Relaxed structures: NaLiSe

In NaLiSe, a fraction x of the Na atoms was replaced by Ag. Every composition used one cell of 12 atoms with 4 of these sites, and the atoms and the lattice relaxed.

NaAgLi2Se2 (P-4m2), relaxed in PBE (GPAW):
{"group": "P-4m2", "cell": {"a": 4.52, "c": 6.328}, "sites": [["Ag", "1c", 0.5, 0.5, 0.5], ["Li", "1b", 0.5, 0.5, 0], ["Li", "1d", 0, 0, 0.5], ["Na", "1a", 0, 0, 0], ["Se", "2g", 0, 0.5, 0.2573]]}

AgLiSe (F-43m), relaxed in PBE (GPAW):
{"group": "F-43m", "cell": {"a": 6.266}, "sites": [["Ag", "4c", 0.25, 0.25, 0.25], ["Li", "4d", 0.25, 0.25, 0.75], ["Se", "4a", 0, 0, 0]]}
